Crystal record: Be6Te5S (Cm)

Be6Te5S was built from BeSe (F-43m) by replacing Se by S, then replacing 83.3% of the S by Te in an ordered pattern.

How was it computed?
Structure relaxed by PBEsol in the program VASP. Relaxed separately: the machine-learned potential PET-MAD-S 1.6.

Computing times, on virtual CPUs of a shared Intel Xeon server
Method | k-points | One run
PBEsol (VASP) | 5×5×5 | 1.9 min on 1 CPU
PET-MAD-S 1.6 | n/a | under 1 s on 1 CPU
One run is the wall time to compute the 12-atom cell from scratch, at fixed geometry with those k-points, plus any analysis of its bands, orbitals and charges, which differs between methods.

Spin-orbit coupling is left out of the properties listed below, though the crystal holds Te. The formation energy's elemental references include the S8 molecule.

Where are the atoms?
The crystal is monoclinic, Cm (No. 8), with a = 6.715 Å, b = 11.639 Å, c = 6.710 Å, β = 109.3°. Its sites are Be 4b (0.167, 0.1677, 0.002), 4b (0.156, 0.3508, 0.510), 2a (0.655, 0, 0.965), 2a (0.200, 0, 0.512); Te 4b (0.042, 0.1680, 0.624), 4b (0.042, 0.3379, 0.125), 2a (0.040, 0, 0.125); S 2a (0.541, 0, 0.624).

What is known of its stability?
At 0 K, PBEsol finds no imaginary vibration at the zone centre. Its PBEsol energy of mixing from BeS and BeTe in the F-43m structure is +37 meV/atom.

What does the calculation predict?
Property | PBEsol | PET-MAD-S 1.6
Band gap (eV) | 1.70 | n/a
Formation energy (eV/atom) | −0.436 | −0.559
Volume per atom (Å³) | 20.62 | 21.09
Mean static permittivity | 8.6 | n/a
Bulk modulus (GPa) | 65 | 61
Harmonic-mean hole mass (m_e) | 0.31 | n/a
Long-wavelength refractive index | 2.71 | n/a
Shear modulus (GPa) | 44 | 43
Debye temperature from elasticity (K) | 360 | 358

In PBEsol the gap is indirect; the valence edge is mainly Te p; the conduction edge is mainly Be p, Te d and Te s. Local-orbital PBEsol in the program GPAW disagrees on the band gap, giving 2.90 eV.